Relaxed structures: MgFePt2

Biaxial strain was applied to MgFePt2 in the (001) plane. Positive strain is tensile. The atoms and the rest of the lattice relaxed, so that the only stress is the imposed one.

MgFePt2 (P4/mmm), spin-polarized, relaxed in PBEsol (VASP):
{"group": "P4/mmm", "cell": {"a": 2.819, "c": 7.242}, "sites": [["Fe", "1b", 0, 0, 0.5], ["Mg", "1a", 0, 0, 0], ["Pt", "2h", 0.5, 0.5, 0.2637]]}

MgFePt2 (P4/mmm), spin-polarized, relaxed in rVV10 (our DFT code):
{"group": "P4/mmm", "cell": {"a": 2.887, "c": 7.315}, "sites": [["Fe", "1b", 0, 0, 0.5], ["Mg", "1a", 0, 0, 0], ["Pt", "2h", 0.5, 0.5, 0.2604]]}

MgFePt2 (P4/mmm), spin-polarized, relaxed in revTPSS (VASP):
{"group": "P4/mmm", "cell": {"a": 2.826, "c": 7.252}, "sites": [["Fe", "1b", 0, 0, 0.5], ["Mg", "1a", 0, 0, 0], ["Pt", "2h", 0.5, 0.5, 0.2634]]}

MgFePt2 (P4/mmm), spin-polarized, relaxed in HSE06 (our DFT code):
{"group": "P4/mmm", "cell": {"a": 2.888, "c": 7.18}, "sites": [["Fe", "1b", 0, 0, 0.5], ["Mg", "1a", 0, 0, 0], ["Pt", "2h", 0.5, 0.5, 0.2656]]}

MgFePt2 (P4/mmm), -0.5% biaxial strain in the (001) plane, spin-polarized, relaxed in r2SCAN (our DFT code):
{"group": "P4/mmm", "cell": {"a": 2.838, "c": 7.27}, "sites": [["Fe", "1b", 0, 0, 0.5], ["Mg", "1a", 0, 0, 0], ["Pt", "2h", 0.5, 0.5, 0.2611]]}

MgFePt2 (P4/mmm), -0.5% biaxial strain in the (001) plane, spin-polarized, relaxed in PBEsol (VASP):
{"group": "P4/mmm", "cell": {"a": 2.805, "c": 7.281}, "sites": [["Fe", "1b", 0, 0, 0.5], ["Mg", "1a", 0, 0, 0], ["Pt", "2h", 0.5, 0.5, 0.2635]]}

MgFePt2 (P4/mmm), -0.5% biaxial strain in the (001) plane, spin-polarized, relaxed in rVV10 (our DFT code):
{"group": "P4/mmm", "cell": {"a": 2.873, "c": 7.355}, "sites": [["Fe", "1b", 0, 0, 0.5], ["Mg", "1a", 0, 0, 0], ["Pt", "2h", 0.5, 0.5, 0.2602]]}

MgFePt2 (P4/mmm), -0.5% biaxial strain in the (001) plane, spin-polarized, relaxed in revTPSS (VASP):
{"group": "P4/mmm", "cell": {"a": 2.812, "c": 7.29}, "sites": [["Fe", "1b", 0, 0, 0.5], ["Mg", "1a", 0, 0, 0], ["Pt", "2h", 0.5, 0.5, 0.2632]]}

MgFePt2 (P4/mmm), -0.5% biaxial strain in the (001) plane, spin-polarized, relaxed in HSE06 (our DFT code):
{"group": "P4/mmm", "cell": {"a": 2.874, "c": 7.215}, "sites": [["Fe", "1b", 0, 0, 0.5], ["Mg", "1a", 0, 0, 0], ["Pt", "2h", 0.5, 0.5, 0.2653]]}

MgFePt2 (P4/mmm), +0.5% biaxial strain in the (001) plane, spin-polarized, relaxed in r2SCAN (our DFT code):
{"group": "P4/mmm", "cell": {"a": 2.867, "c": 7.199}, "sites": [["Fe", "1b", 0, 0, 0.5], ["Mg", "1a", 0, 0, 0], ["Pt", "2h", 0.5, 0.5, 0.2619]]}

MgFePt2 (P4/mmm), +0.5% biaxial strain in the (001) plane, spin-polarized, relaxed in PBEsol (VASP):
{"group": "P4/mmm", "cell": {"a": 2.833, "c": 7.204}, "sites": [["Fe", "1b", 0, 0, 0.5], ["Mg", "1a", 0, 0, 0], ["Pt", "2h", 0.5, 0.5, 0.2639]]}

MgFePt2 (P4/mmm), +0.5% biaxial strain in the (001) plane, spin-polarized, relaxed in rVV10 (our DFT code):
{"group": "P4/mmm", "cell": {"a": 2.902, "c": 7.274}, "sites": [["Fe", "1b", 0, 0, 0.5], ["Mg", "1a", 0, 0, 0], ["Pt", "2h", 0.5, 0.5, 0.2605]]}

MgFePt2 (P4/mmm), +0.5% biaxial strain in the (001) plane, spin-polarized, relaxed in revTPSS (VASP):
{"group": "P4/mmm", "cell": {"a": 2.84, "c": 7.213}, "sites": [["Fe", "1b", 0, 0, 0.5], ["Mg", "1a", 0, 0, 0], ["Pt", "2h", 0.5, 0.5, 0.2636]]}

MgFePt2 (P4/mmm), +0.5% biaxial strain in the (001) plane, spin-polarized, relaxed in HSE06 (our DFT code):
{"group": "P4/mmm", "cell": {"a": 2.903, "c": 7.136}, "sites": [["Fe", "1b", 0, 0, 0.5], ["Mg", "1a", 0, 0, 0], ["Pt", "2h", 0.5, 0.5, 0.2659]]}

MgFePt2 (P4/mmm), +1% biaxial strain in the (001) plane, spin-polarized, relaxed in r2SCAN (our DFT code):
{"group": "P4/mmm", "cell": {"a": 2.881, "c": 7.164}, "sites": [["Fe", "1b", 0, 0, 0.5], ["Mg", "1a", 0, 0, 0], ["Pt", "2h", 0.5, 0.5, 0.2622]]}

MgFePt2 (P4/mmm), +1% biaxial strain in the (001) plane, spin-polarized, relaxed in PBEsol (VASP):
{"group": "P4/mmm", "cell": {"a": 2.847, "c": 7.164}, "sites": [["Fe", "1b", 0, 0, 0.5], ["Mg", "1a", 0, 0, 0], ["Pt", "2h", 0.5, 0.5, 0.264]]}

MgFePt2 (P4/mmm), +1% biaxial strain in the (001) plane, spin-polarized, relaxed in rVV10 (our DFT code):
{"group": "P4/mmm", "cell": {"a": 2.916, "c": 7.236}, "sites": [["Fe", "1b", 0, 0, 0.5], ["Mg", "1a", 0, 0, 0], ["Pt", "2h", 0.5, 0.5, 0.2607]]}

MgFePt2 (P4/mmm), +1% biaxial strain in the (001) plane, spin-polarized, relaxed in revTPSS (VASP):
{"group": "P4/mmm", "cell": {"a": 2.854, "c": 7.172}, "sites": [["Fe", "1b", 0, 0, 0.5], ["Mg", "1a", 0, 0, 0], ["Pt", "2h", 0.5, 0.5, 0.2638]]}

MgFePt2 (P4/mmm), +1% biaxial strain in the (001) plane, spin-polarized, relaxed in HSE06 (our DFT code):
{"group": "P4/mmm", "cell": {"a": 2.917, "c": 7.092}, "sites": [["Fe", "1b", 0, 0, 0.5], ["Mg", "1a", 0, 0, 0], ["Pt", "2h", 0.5, 0.5, 0.2661]]}

MgFePt2 (P4/mmm), +1% biaxial strain in the (001) plane, other dimensions held, spin-polarized, relaxed in r2SCAN (our DFT code):
{"group": "P4/mmm", "cell": {"a": 2.881, "c": 7.233}, "sites": [["Fe", "1b", 0, 0, 0.5], ["Mg", "1a", 0, 0, 0], ["Pt", "2h", 0.5, 0.5, 0.2628]]}

MgFePt2 (P4/mmm), +1% biaxial strain in the (001) plane, other dimensions held, spin-polarized, relaxed in PBEsol (VASP):
{"group": "P4/mmm", "cell": {"a": 2.847, "c": 7.242}, "sites": [["Fe", "1b", 0, 0, 0.5], ["Mg", "1a", 0, 0, 0], ["Pt", "2h", 0.5, 0.5, 0.2647]]}

MgFePt2 (P4/mmm), +1% biaxial strain in the (001) plane, other dimensions held, spin-polarized, relaxed in rVV10 (our DFT code):
{"group": "P4/mmm", "cell": {"a": 2.916, "c": 7.314}, "sites": [["Fe", "1b", 0, 0, 0.5], ["Mg", "1a", 0, 0, 0], ["Pt", "2h", 0.5, 0.5, 0.2613]]}

MgFePt2 (P4/mmm), +1% biaxial strain in the (001) plane, other dimensions held, spin-polarized, relaxed in revTPSS (VASP):
{"group": "P4/mmm", "cell": {"a": 2.854, "c": 7.252}, "sites": [["Fe", "1b", 0, 0, 0.5], ["Mg", "1a", 0, 0, 0], ["Pt", "2h", 0.5, 0.5, 0.2646]]}

MgFePt2 (P4/mmm), +1% biaxial strain in the (001) plane, other dimensions held, spin-polarized, relaxed in HSE06 (our DFT code):
{"group": "P4/mmm", "cell": {"a": 2.917, "c": 7.181}, "sites": [["Fe", "1b", 0, 0, 0.5], ["Mg", "1a", 0, 0, 0], ["Pt", "2h", 0.5, 0.5, 0.2673]]}
